Hexagonal CoNiSSe from first principles

This crystal was derived from Ni2SSe (P-6m2; itself made from NiSe by substitution) by making a 2 + 2 superlattice of Ni and Co (0001) planes.

Structure relaxed by PBE in the program VASP. Relaxed separately: the machine-learned potential MACE-MPA-0.

Computing times, on virtual CPUs of a shared server
Method | k-points | One run
PBE (VASP) | 13×13×4 | 2.8 min on 8 CPUs
MACE-MPA-0 | n/a | under 1 s on 1 CPU
One run is the wall time to compute the 8-atom cell from scratch, at fixed geometry with those k-points, plus any analysis of its bands, orbitals and charges, which differs between methods.

The density of states is a broadened average over interpolated bands, and can be 20% or more from the value at the Fermi level itself. The formation energy's elemental references include the S8 molecule. The spins were started parallel, and another order may lie lower.

The crystal is hexagonal (P-6m2). Its primitive cell in extended XYZ format, in Å:
8
Lattice="3.5171 0 0 -1.7585 3.0459 0 0 0 10.4959" pbc="T T T"
S 0 0 0
S 0 0 5.248
Co 1.759 1.015 4.015
Co 1.759 1.015 6.48
Ni 1.759 1.015 9.241
Ni 1.759 1.015 1.255
Se 0 2.031 2.705
Se 0 2.031 7.791

Property | Method and value
Formation energy (eV/atom) | PBE gives −0.213, MACE-MPA-0 gives −0.218
Spin moment per atom (μB) | PBE gives 0.06
Volume per atom (Å³) | PBE gives 14.05, MACE-MPA-0 gives 14.14
Density of states within 0.4 eV of E_F (states/eV per atom) | PBE gives 0.87

It has no band gap in PBE, and the states at the Fermi level are mainly Co d and Ni d.

At 0 K, MACE-MPA-0 finds a vibration that is very soft or unstable.